Relaxed structures: TiTaGe2Si2

In TiTaGe2Si2, every Ta atom was replaced by V or Nb. Each began in the structure of TiTaGe2Si2, and the atoms and the lattice relaxed within its symmetry.

TiNbGe2Si2 (F222), relaxed in PBEsol (GPAW):
{"group": "F222", "cell": {"a": 4.889, "b": 8.428, "c": 8.679}, "sites": [["Ge", "8f", 0, 0.1636, 0], ["Nb", "4b", 0, 0, 0.5], ["Si", "8i", 0.25, 0.0926, 0.25], ["Ti", "4d", 0.25, 0.25, 0.75]]}

TiVGe2Si2 (F222), held on the lattice of TiTaGe2Si2, relaxed in PBEsol (GPAW):
{"group": "F222", "cell": {"a": 4.889, "b": 8.431, "c": 8.669}, "sites": [["Ge", "8f", 0, 0.1653, 0], ["Si", "8i", 0.25, 0.0868, 0.25], ["Ti", "4d", 0.25, 0.25, 0.75], ["V", "4b", 0, 0, 0.5]]}
